Relaxed structures: NiB2SiO6

In NiB2SiO6, every Ni atom was replaced by Cu, Zn, Pd or Pt. Each began in the structure of NiB2SiO6, and the atoms and the lattice relaxed within its symmetry.

NiB2SiO6 (R-3), spin-polarized, relaxed in PBEsol (VASP):
{"group": "R-3", "cell": {"a": 4.482, "c": 13.793}, "sites": [["B", "6c", 0, 0, 0.2413], ["Ni", "3a", 0, 0, 0], ["O", "18f", 0.0106, 0.6351, 0.9094], ["Si", "3b", 0, 0, 0.5]]}

NiB2SiO6 (R-3), spin-polarized, relaxed in GAM (VASP):
{"group": "R-3", "cell": {"a": 4.531, "c": 14.232}, "sites": [["B", "6c", 0, 0, 0.2396], ["Ni", "3a", 0, 0, 0], ["O", "18f", 0.0108, 0.6283, 0.9077], ["Si", "3b", 0, 0, 0.5]]}

NiB2SiO6 (R-3), spin-polarized, relaxed in AM05 (SIESTA):
{"group": "R-3", "cell": {"a": 4.486, "c": 13.813}, "sites": [["B", "6c", 0, 0, 0.2407], ["Ni", "3a", 0, 0, 0], ["O", "18f", 0.0101, 0.6352, 0.9094], ["Si", "3b", 0, 0, 0.5]]}

CuB2SiO6 (R-3), spin-polarized, unstable to distortion according to a learned potential, relaxed in PBEsol (VASP):
{"group": "R-3", "cell": {"a": 4.502, "c": 13.941}, "sites": [["B", "6c", 0, 0, 0.2402], ["Cu", "3a", 0, 0, 0], ["O", "18f", 0.0104, 0.6309, 0.9084], ["Si", "3b", 0, 0, 0.5]]}

CuB2SiO6 (R-3), spin-polarized, unstable to distortion according to a learned potential, relaxed in GAM (VASP):
{"group": "R-3", "cell": {"a": 4.56, "c": 14.446}, "sites": [["B", "6c", 0, 0, 0.2381], ["Cu", "3a", 0, 0, 0], ["O", "18f", 0.0106, 0.6222, 0.9065], ["Si", "3b", 0, 0, 0.5]]}

ZnB2SiO6 (R-3), relaxed in r2SCAN (VASP):
{"group": "R-3", "cell": {"a": 4.504, "c": 14.07}, "sites": [["B", "6c", 0, 0, 0.2392], ["O", "18f", 0.0105, 0.3818, 0.9077], ["Si", "3b", 0, 0, 0.5], ["Zn", "3a", 0, 0, 0]]}

ZnB2SiO6 (R-3), relaxed in PBEsol (VASP):
{"group": "R-3", "cell": {"a": 4.514, "c": 14.028}, "sites": [["B", "6c", 0, 0, 0.2392], ["O", "18f", 0.0106, 0.3808, 0.908], ["Si", "3b", 0, 0, 0.5], ["Zn", "3a", 0, 0, 0]]}

ZnB2SiO6 (R-3), relaxed in GAM (VASP):
{"group": "R-3", "cell": {"a": 4.554, "c": 14.416}, "sites": [["B", "6c", 0, 0, 0.2379], ["O", "18f", 0.0109, 0.3862, 0.9068], ["Si", "3b", 0, 0, 0.5], ["Zn", "3a", 0, 0, 0]]}

PdB2SiO6 (R-3), relaxed in PBEsol (VASP):
{"group": "R-3", "cell": {"a": 4.577, "c": 14.417}, "sites": [["B", "6c", 0, 0, 0.2365], ["O", "18f", 0.0107, 0.6188, 0.9052], ["Pd", "3a", 0, 0, 0], ["Si", "3b", 0, 0, 0.5]]}

PdB2SiO6 (R-3), relaxed in GAM (VASP):
{"group": "R-3", "cell": {"a": 4.631, "c": 15.007}, "sites": [["B", "6c", 0, 0, 0.2343], ["O", "18f", 0.0109, 0.4006, 0.903], ["Pd", "3a", 0, 0, 0], ["Si", "3b", 0, 0, 0.5]]}

PtB2SiO6 (R-3), relaxed in PBEsol (VASP):
{"group": "R-3", "cell": {"a": 4.59, "c": 14.583}, "sites": [["B", "6c", 0, 0, 0.2354], ["O", "18f", 0.0111, 0.3929, 0.9042], ["Pt", "3a", 0, 0, 0], ["Si", "3b", 0, 0, 0.5]]}

PtB2SiO6 (R-3), relaxed in GAM (VASP):
{"group": "R-3", "cell": {"a": 4.635, "c": 15.174}, "sites": [["B", "6c", 0, 0, 0.2335], ["O", "18f", 0.0113, 0.6119, 0.9021], ["Pt", "3a", 0, 0, 0], ["Si", "3b", 0, 0, 0.5]]}

PtB2SiO6 (R-3), relaxed in AM05 (SIESTA):
{"group": "R-3", "cell": {"a": 4.594, "c": 14.601}, "sites": [["B", "6c", 0, 0, 0.2348], ["O", "18f", 0.0107, 0.6188, 0.9043], ["Pt", "3a", 0, 0, 0], ["Si", "3b", 0, 0, 0.5]]}

ZnB2SiO6 (R-3), held on the lattice of NiB2SiO6, relaxed in r2SCAN (VASP):
{"group": "R-3", "cell": {"a": 4.481, "c": 13.882}, "sites": [["B", "6c", 0, 0, 0.2399], ["O", "18f", 0.0101, 0.6295, 0.9083], ["Si", "3b", 0, 0, 0.5], ["Zn", "3a", 0, 0, 0]]}

ZnB2SiO6 (R-3), held on the lattice of NiB2SiO6, relaxed in PBEsol (VASP):
{"group": "R-3", "cell": {"a": 4.482, "c": 13.793}, "sites": [["B", "6c", 0, 0, 0.2399], ["O", "18f", 0.01, 0.6308, 0.9087], ["Si", "3b", 0, 0, 0.5], ["Zn", "3a", 0, 0, 0]]}

ZnB2SiO6 (R-3), held on the lattice of NiB2SiO6, relaxed in GAM (VASP):
{"group": "R-3", "cell": {"a": 4.531, "c": 14.232}, "sites": [["B", "6c", 0, 0, 0.2385], ["O", "18f", 0.0105, 0.3848, 0.9073], ["Si", "3b", 0, 0, 0.5], ["Zn", "3a", 0, 0, 0]]}
